Relaxed structures: La3YPt8

In La3YPt8, one Pt atom in 24 (site 1 of 4) was replaced by Ni, Cu or Ag. All runs used one cell of 36 atoms, in which the atoms and the lattice relaxed.

La3YPt8 (Cm), relaxed in r2SCAN:
{"group": "Cm", "cell": {"a": 9.53, "b": 5.501, "c": 9.527, "beta": 109.49}, "sites": [["La", "2a", 0.374, 0.5, 0.6218], ["La", "2a", 0.4992, 0, 0.4977], ["La", "2a", 0.4998, 0.5, 0.9993], ["Pt", "2a", 0.187, 0, 0.561], ["Pt", "2a", 0.1873, 0.5, 0.0616], ["Pt", "2a", 0.4361, 0.5, 0.3072], ["Pt", "2a", 0.4372, 0, 0.8147], ["Pt", "4b", 0.1854, 0.2493, 0.3071], ["Pt", "4b", 0.1887, 0.2484, 0.8146], ["Y", "2a", 0.375, 0, 0.1248]]}

La3YPt8 (Cm), relaxed in PBEsol:
{"group": "Cm", "cell": {"a": 9.447, "b": 5.453, "c": 9.443, "beta": 109.49}, "sites": [["La", "2a", 0.0004, 0, 0.0012], ["La", "2a", 0.0006, 0.5, 0.5016], ["La", "2a", 0.1261, 0, 0.3783], ["Pt", "2a", 0.0629, 0.5, 0.1858], ["Pt", "2a", 0.0637, 0, 0.6924], ["Pt", "2a", 0.3128, 0, 0.9385], ["Pt", "2a", 0.313, 0.5, 0.4391], ["Pt", "4b", 0.3115, 0.2514, 0.1859], ["Pt", "4b", 0.3144, 0.2506, 0.6925], ["Y", "2a", 0.1249, 0.5, 0.875]]}

La3YPt8 (Cm), relaxed in r2SCAN+rVV10:
{"group": "Cm", "cell": {"a": 9.489, "b": 5.477, "c": 9.486, "beta": 109.49}, "sites": [["La", "2a", 0.3739, 0.5, 0.6216], ["La", "2a", 0.4993, 0, 0.4981], ["La", "2a", 0.4996, 0.5, 0.9989], ["Pt", "2a", 0.187, 0, 0.561], ["Pt", "2a", 0.1873, 0.5, 0.0616], ["Pt", "2a", 0.4362, 0.5, 0.3073], ["Pt", "2a", 0.4372, 0, 0.8146], ["Pt", "4b", 0.1855, 0.2493, 0.3071], ["Pt", "4b", 0.1887, 0.2485, 0.8145], ["Y", "2a", 0.3751, 0, 0.1251]]}

La3YPt8 (Cm), relaxed in HSE06:
{"group": "Cm", "cell": {"a": 9.511, "b": 5.49, "c": 9.507, "beta": 109.48}, "sites": [["La", "2a", 0, 0, 0.9999], ["La", "2a", 0.3742, 0.5, 0.6226], ["La", "2a", 0.4989, 0, 0.4968], ["Pt", "2a", 0.1871, 0, 0.561], ["Pt", "2a", 0.1874, 0.5, 0.0617], ["Pt", "2a", 0.4362, 0.5, 0.3077], ["Pt", "2a", 0.4371, 0, 0.8143], ["Pt", "4b", 0.1857, 0.2495, 0.3076], ["Pt", "4b", 0.1885, 0.2486, 0.8141], ["Y", "2a", 0.3747, 0, 0.124]]}

Ni substituting for Pt (site 1 of 4) in La3YPt8 (Cm), 1 in 24, relaxed in r2SCAN:
36
Lattice="8.2549 4.7644 0.0013 -8.2562 4.7667 -0.0027 -2.7499 1.5877 8.9115" pbc="T T T"
La 0.008 0.007 0.001
La 2.749 4.755 0.001
Pt 5.496 6.341 0.549
Ni -5.503 6.354 0.549
Pt 0.007 6.366 0.548
Y -0.011 3.183 1.111
Y -2.745 7.945 1.095
Y 2.753 7.934 1.097
Pt 2.75 3.166 2.639
Pt -6.872 5.567 2.637
Pt -4.134 5.564 2.642
Pt -1.368 0.8 2.745
Pt -2.757 3.181 2.738
Pt 1.375 5.55 2.745
Pt -1.382 5.562 2.738
Pt 4.124 5.549 2.756
Pt 0.007 7.951 2.755
La -2.75 7.943 4.424
La 2.752 7.94 4.426
La -0.002 3.178 4.454
Pt 2.722 4.713 5.001
Pt -8.226 4.818 4.999
Pt -2.749 4.764 5
La -5.499 6.352 5.514
La -0.001 6.357 5.55
La 5.501 6.352 5.551
Pt 2.748 6.339 7.243
Pt -1.366 8.747 7.242
Pt -6.884 3.98 7.253
Pt -4.118 3.974 7.258
Pt -2.749 6.345 7.258
Pt -4.138 8.737 7.253
Pt -1.376 3.971 7.357
Pt 1.377 3.967 7.362
Pt -8.252 6.356 7.359
La -5.507 6.356 8.899

Ni substituting for Pt (site 1 of 4) in La3YPt8 (Cm), 1 in 24, relaxed in PBEsol:
36
Lattice="8.1813 4.7221 0.0011 -8.1826 4.7242 -0.0023 -2.7256 1.5736 8.8351" pbc="T T T"
Ni -5.455 6.298 0.542
Pt 0.006 6.308 0.543
Pt 5.448 6.286 0.544
Y -0.012 3.155 1.105
Y -2.719 7.875 1.089
Y 2.729 7.862 1.091
Pt 2.726 3.137 2.629
Pt -6.81 5.518 2.627
Pt -4.098 5.514 2.631
Pt -1.355 0.793 2.724
Pt -2.733 3.153 2.718
Pt -1.371 5.513 2.718
Pt 1.363 5.5 2.724
Pt 4.087 5.499 2.733
Pt 0.007 7.88 2.732
La -0.003 3.15 4.423
La -2.726 7.872 4.393
La 2.727 7.869 4.394
Pt -2.726 4.722 4.956
Pt 2.702 4.678 4.957
Pt -8.156 4.768 4.955
La -5.449 6.295 5.466
La 0 6.301 5.503
La 5.451 6.295 5.504
Pt -6.822 3.945 7.188
Pt -4.082 3.938 7.193
Pt -2.724 6.289 7.193
Pt 2.723 6.283 7.18
Pt -4.101 8.658 7.188
Pt -1.354 8.669 7.179
Pt -1.362 3.935 7.279
Pt 1.362 3.931 7.283
Pt -8.179 6.302 7.28
La -2.716 1.582 8.831
La -5.461 6.301 8.818
La -0.001 6.284 8.831

Ni substituting for Pt (site 1 of 4) in La3YPt8 (Cm), 1 in 24, relaxed in r2SCAN+rVV10:
36
Lattice="8.2195 4.7439 0.0013 -8.2208 4.7463 -0.0025 -2.7382 1.5809 8.8722" pbc="T T T"
Ni -5.48 6.327 0.546
Pt 0.007 6.339 0.546
Pt 5.473 6.314 0.547
Y -0.011 3.17 1.109
Y -2.732 7.911 1.094
Y 2.741 7.899 1.096
Pt 2.738 3.153 2.629
Pt -6.843 5.543 2.627
Pt -4.116 5.54 2.632
Pt -1.362 0.796 2.733
Pt -2.745 3.168 2.726
Pt -1.377 5.538 2.726
Pt 1.369 5.526 2.733
Pt 4.106 5.525 2.744
Pt 0.006 7.917 2.743
La -0.002 3.164 4.439
La -2.739 7.909 4.409
La 2.74 7.906 4.41
Pt -2.738 4.744 4.978
Pt 2.711 4.694 4.979
Pt -8.191 4.796 4.976
La -5.476 6.325 5.486
La -0.001 6.329 5.524
La 5.478 6.325 5.525
Pt -6.855 3.963 7.221
Pt -4.101 3.957 7.225
Pt -2.738 6.318 7.225
Pt 2.737 6.312 7.211
Pt -4.12 8.699 7.221
Pt -1.36 8.709 7.209
Pt 1.371 3.95 7.326
Pt -1.37 3.954 7.321
Pt -8.217 6.329 7.324
La -2.73 1.588 8.869
La -5.484 6.329 8.856
La -0.001 6.315 8.869

Ni substituting for Pt (site 1 of 4) in La3YPt8 (Cm), 1 in 24, relaxed in HSE06:
36
Lattice="8.2384 4.7552 0.0015 -8.2395 4.7571 -0.003 -2.744 1.5843 8.8946" pbc="T T T"
La 0.014 0.01 0.006
La 2.744 4.739 0.006
Ni -5.492 6.341 0.55
Pt 5.486 6.328 0.549
Pt 0.007 6.353 0.548
Y -0.016 3.18 1.104
Y -2.734 7.932 1.088
Y 2.748 7.913 1.09
Pt 2.745 3.16 2.645
Pt -6.857 5.556 2.642
Pt -4.125 5.552 2.646
Pt -1.366 0.798 2.743
Pt -2.751 3.174 2.736
Pt 1.372 5.539 2.743
Pt -1.378 5.552 2.736
Pt 4.117 5.538 2.753
Pt 0.007 7.934 2.752
La -0.002 3.171 4.434
La -2.744 7.928 4.409
La 2.746 7.923 4.411
Pt 2.72 4.707 4.992
Pt -8.21 4.804 4.989
Pt -2.745 4.755 4.991
La -5.486 6.338 5.511
La -0.001 6.345 5.544
La 5.489 6.339 5.545
Pt -6.87 3.972 7.238
Pt -4.111 3.965 7.241
Pt -2.743 6.333 7.241
Pt 2.743 6.328 7.228
Pt -4.129 8.719 7.238
Pt -1.364 8.729 7.226
Pt -1.374 3.964 7.333
Pt 1.374 3.96 7.336
Pt -8.236 6.343 7.333
La -5.501 6.347 8.886

Cu substituting for Pt (site 1 of 4) in La3YPt8 (Cm), 1 in 24, relaxed in r2SCAN:
36
Lattice="8.2684 4.771 0.002 -8.2707 4.7751 -0.0039 -2.7537 1.5899 8.9093" pbc="T T T"
Cu -5.514 6.365 0.548
Pt 0.004 6.374 0.546
Pt 5.506 6.352 0.548
Y -0.033 3.2 1.113
Y 2.756 7.921 1.104
Y -2.729 7.971 1.102
Pt -6.888 5.574 2.649
Pt -1.369 0.8 2.743
Pt -2.76 3.186 2.738
Pt 2.755 3.176 2.653
Pt -4.135 5.569 2.652
Pt -1.384 5.57 2.738
Pt 1.378 5.558 2.743
Pt 4.13 5.556 2.752
Pt 0.006 7.963 2.75
La -5.511 3.182 4.425
La 0.001 3.181 4.444
La -2.756 7.955 4.425
Pt 2.732 4.731 5
Pt -8.247 4.816 4.996
Pt -2.752 4.771 4.998
La -5.507 6.361 5.523
La -0.001 6.368 5.544
La 5.508 6.36 5.546
Pt -6.896 3.987 7.249
Pt 2.753 6.348 7.244
Pt -4.145 8.751 7.249
Pt -1.368 8.76 7.242
Pt -4.125 3.981 7.254
Pt -1.384 3.981 7.347
Pt 1.384 3.976 7.349
Pt -8.267 6.36 7.345
Pt -2.755 6.355 7.254
La -2.753 1.592 8.903
La -5.51 6.363 8.895
La 0 6.36 8.903

Cu substituting for Pt (site 1 of 4) in La3YPt8 (Cm), 1 in 24, relaxed in PBEsol:
36
Lattice="8.1948 4.7289 0.0012 -8.1969 4.7325 -0.0024 -2.7304 1.5764 8.8305" pbc="T T T"
Cu -5.465 6.308 0.543
Pt 0.005 6.318 0.541
Pt 5.456 6.296 0.542
Y -0.031 3.172 1.109
Y -2.706 7.9 1.097
Y 2.731 7.852 1.099
Pt 2.73 3.148 2.639
Pt -6.827 5.524 2.637
Pt -4.099 5.52 2.641
Pt -1.358 0.793 2.721
Pt -2.736 3.158 2.716
Pt -1.372 5.52 2.716
Pt 1.366 5.509 2.721
Pt 4.093 5.508 2.73
Pt 0.005 7.893 2.729
La -5.463 3.154 4.393
La -0.001 3.154 4.414
La -2.732 7.884 4.393
Pt -2.73 4.729 4.954
Pt 2.709 4.693 4.955
Pt -8.175 4.77 4.952
La -5.458 6.305 5.473
La -0.001 6.312 5.495
La 5.459 6.304 5.496
Pt -4.09 3.945 7.188
Pt -6.834 3.951 7.184
Pt -2.731 6.299 7.188
Pt 2.728 6.293 7.177
Pt -4.108 8.673 7.184
Pt -1.357 8.682 7.176
Pt -1.371 3.945 7.267
Pt 1.369 3.941 7.27
Pt -8.194 6.306 7.268
La -2.729 1.579 8.819
La -5.462 6.307 8.811
La -0.001 6.304 8.819

Cu substituting for Pt (site 1 of 4) in La3YPt8 (Cm), 1 in 24, relaxed in r2SCAN+rVV10:
36
Lattice="8.2331 4.7507 0.0018 -8.2354 4.7547 -0.0036 -2.7422 1.5832 8.869" pbc="T T T"
Cu -5.49 6.338 0.545
Pt 0.005 6.348 0.544
Pt 5.482 6.325 0.545
Y -0.031 3.186 1.112
Y -2.719 7.937 1.101
Y 2.744 7.889 1.102
Pt 2.743 3.162 2.642
Pt -4.118 5.546 2.642
Pt -6.859 5.55 2.638
Pt -1.364 0.796 2.731
Pt -2.749 3.173 2.726
Pt -1.378 5.546 2.726
Pt 1.372 5.535 2.731
Pt 4.113 5.533 2.741
Pt 0.006 7.929 2.739
La -5.488 3.168 4.409
La 0 3.168 4.43
La -2.744 7.921 4.409
Pt 2.72 4.711 4.977
Pt -8.211 4.796 4.973
Pt -2.741 4.751 4.975
La -5.484 6.334 5.494
La -0.001 6.341 5.518
La 5.485 6.333 5.52
Pt -6.866 3.97 7.216
Pt -4.108 3.964 7.221
Pt -2.743 6.328 7.221
Pt 2.742 6.322 7.21
Pt -4.127 8.714 7.216
Pt -1.363 8.722 7.209
Pt -1.378 3.964 7.31
Pt 1.378 3.959 7.313
Pt -8.231 6.334 7.31
La -2.742 1.585 8.859
La -5.486 6.335 8.851
La 0 6.334 8.859

Cu substituting for Pt (site 1 of 4) in La3YPt8 (Cm), 1 in 24, relaxed in HSE06:
36
Lattice="8.2516 4.7608 0.0016 -8.2544 4.7657 -0.0031 -2.7489 1.5871 8.9021" pbc="T T T"
La 0.004 0.004 -0.001
La 2.748 4.757 -0.001
Pt 5.497 6.343 0.548
Cu -5.504 6.352 0.548
Pt 0.002 6.357 0.546
Y -0.042 3.199 1.104
Y 2.75 7.895 1.1
Y -2.715 7.96 1.098
Pt -1.367 0.798 2.744
Pt -2.755 3.179 2.741
Pt 2.75 3.169 2.667
Pt 1.375 5.548 2.744
Pt 4.122 5.545 2.748
Pt -6.874 5.562 2.663
Pt -4.127 5.558 2.66
Pt -1.381 5.559 2.741
Pt 0.006 7.946 2.746
La -5.501 3.176 4.414
La 0.002 3.174 4.423
La -2.752 7.938 4.414
Pt 2.734 4.733 4.996
Pt -8.237 4.794 4.993
Pt -2.749 4.762 4.995
La -5.497 6.348 5.534
La 5.497 6.348 5.547
La -0.002 6.355 5.546
Pt -6.882 3.979 7.242
Pt -4.118 3.972 7.245
Pt -2.75 6.343 7.245
Pt 2.746 6.336 7.241
Pt -4.138 8.733 7.242
Pt -1.367 8.742 7.24
Pt -1.383 3.974 7.328
Pt 1.381 3.969 7.325
Pt -8.252 6.348 7.322
La -5.505 6.353 8.896

Ag substituting for Pt (site 1 of 4) in La3YPt8 (Cm), 1 in 24, relaxed in r2SCAN:
36
Lattice="8.2764 4.7767 -0.0003 -8.2779 4.7792 0.0007 -2.7598 1.5934 8.972" pbc="T T T"
Pt -2.754 1.601 0.551
Ag -5.52 6.372 0.555
Pt -0.005 6.362 0.551
Y -0.059 3.219 1.125
Y 2.757 7.894 1.136
Y -2.701 7.999 1.136
Pt 4.132 5.569 2.744
Pt 0.001 7.971 2.744
Pt -1.374 0.796 2.758
Pt -2.761 3.191 2.759
Pt 2.759 3.193 2.771
Pt -6.905 5.571 2.772
Pt -4.131 5.57 2.759
Pt -1.385 5.573 2.759
Pt 1.382 5.57 2.758
La -5.519 3.192 4.472
La 0.005 3.182 4.453
La -2.766 7.961 4.472
Pt -2.76 4.778 5.033
Pt 2.774 4.806 5.033
Pt -0.018 9.528 5.034
La -2.76 1.594 5.571
La -5.518 6.371 5.591
La -0.002 6.37 5.571
Pt -6.907 3.988 7.308
Pt -4.132 3.988 7.306
Pt -1.397 3.991 7.306
Pt 1.392 3.99 7.292
Pt -8.279 6.357 7.293
Pt -2.762 6.362 7.306
Pt 2.759 6.358 7.321
Pt -4.149 8.765 7.308
Pt -1.37 8.765 7.321
La -5.518 6.371 8.959
La 0 6.375 8.952
La 5.513 6.367 8.952

Ag substituting for Pt (site 1 of 4) in La3YPt8 (Cm), 1 in 24, relaxed in PBEsol:
36
Lattice="8.2023 4.7341 -0.0007 -8.2036 4.7364 0.0015 -2.7357 1.5795 8.8916" pbc="T T T"
Pt -2.732 1.583 0.545
Ag -5.47 6.314 0.549
Pt -0.003 6.309 0.545
Y -0.051 3.186 1.118
Y 2.732 7.832 1.126
Y -2.685 7.923 1.127
Pt -1.363 0.788 2.735
Pt -2.736 3.162 2.737
Pt 2.734 3.164 2.748
Pt -6.843 5.522 2.75
Pt -4.095 5.521 2.741
Pt -1.373 5.523 2.737
Pt 1.37 5.521 2.735
Pt 4.095 5.52 2.727
Pt -0.001 7.899 2.728
La -5.47 3.163 4.437
La 0.004 3.154 4.422
La -2.74 7.89 4.437
Pt -2.735 4.736 4.988
Pt 2.744 4.756 4.987
Pt -0.015 9.45 4.988
La -2.736 1.579 5.522
La -5.47 6.314 5.539
La -0.002 6.314 5.522
Pt -6.845 3.952 7.239
Pt -4.096 3.952 7.238
Pt -1.381 3.954 7.234
Pt 1.377 3.953 7.225
Pt -8.205 6.302 7.226
Pt -2.737 6.306 7.238
Pt 2.733 6.303 7.247
Pt -4.111 8.686 7.239
Pt -1.36 8.686 7.248
La -5.466 6.312 8.874
La -0.001 6.322 8.868
La 5.46 6.309 8.867

Ag substituting for Pt (site 1 of 4) in La3YPt8 (Cm), 1 in 24, relaxed in r2SCAN+rVV10:
36
Lattice="8.2409 4.7563 -0.0004 -8.2423 4.7587 0.0009 -2.7482 1.5866 8.931" pbc="T T T"
Pt -2.743 1.593 0.549
Pt -0.004 6.336 0.549
Ag -5.497 6.345 0.552
Y -0.056 3.204 1.122
Y 2.744 7.865 1.132
Y -2.694 7.963 1.132
Pt -1.368 0.793 2.746
Pt -2.75 3.177 2.748
Pt -4.114 5.546 2.746
Pt -1.38 5.55 2.748
Pt 1.376 5.546 2.746
Pt 4.115 5.545 2.734
Pt 0.001 7.936 2.734
Pt 2.747 3.179 2.757
Pt -6.876 5.547 2.758
La 0.004 3.169 4.437
La -5.495 3.178 4.454
La -2.753 7.927 4.454
Pt -2.748 4.758 5.01
Pt 2.76 4.782 5.01
Pt -0.016 9.491 5.01
La -2.748 1.587 5.545
La -0.002 6.343 5.545
La -5.495 6.344 5.563
Pt -6.877 3.971 7.273
Pt -4.114 3.971 7.272
Pt -1.39 3.974 7.271
Pt 1.386 3.972 7.261
Pt -8.243 6.33 7.262
Pt -2.75 6.335 7.272
Pt 2.747 6.331 7.285
Pt -4.131 8.727 7.273
Pt -1.364 8.728 7.285
La -5.494 6.343 8.915
La 0 6.35 8.909
La 5.488 6.339 8.908

Ag substituting for Pt (site 1 of 4) in La3YPt8 (Cm), 1 in 24, relaxed in HSE06:
36
Lattice="8.2603 4.7666 -0.0005 -8.2624 4.7703 0.0009 -2.7549 1.5905 8.9592" pbc="T T T"
Pt -2.747 1.6 0.551
Pt -0.007 6.347 0.551
Ag -5.511 6.36 0.553
Y -0.065 3.216 1.116
Y 2.75 7.873 1.132
Y -2.692 7.987 1.132
Pt 4.125 5.558 2.741
Pt 0 7.954 2.741
Pt -1.373 0.793 2.757
Pt -2.755 3.183 2.76
Pt 2.754 3.186 2.775
Pt -6.892 5.56 2.776
Pt -4.124 5.559 2.759
Pt -1.382 5.562 2.76
Pt 1.379 5.56 2.757
La 0.007 3.174 4.437
La -5.509 3.188 4.459
La -2.762 7.945 4.459
Pt -2.756 4.77 5.026
Pt 2.772 4.802 5.027
Pt -0.022 9.503 5.027
La -2.754 1.592 5.567
La -5.509 6.359 5.592
La -0.003 6.357 5.567
Pt -6.894 3.98 7.294
Pt -4.125 3.981 7.292
Pt -1.394 3.984 7.29
Pt 1.388 3.982 7.274
Pt -8.264 6.345 7.275
Pt 2.753 6.346 7.31
Pt -2.758 6.35 7.292
Pt -4.141 8.748 7.294
Pt -1.369 8.748 7.31
La 0 6.363 8.943
La 5.502 6.353 8.942
La -5.51 6.36 8.953
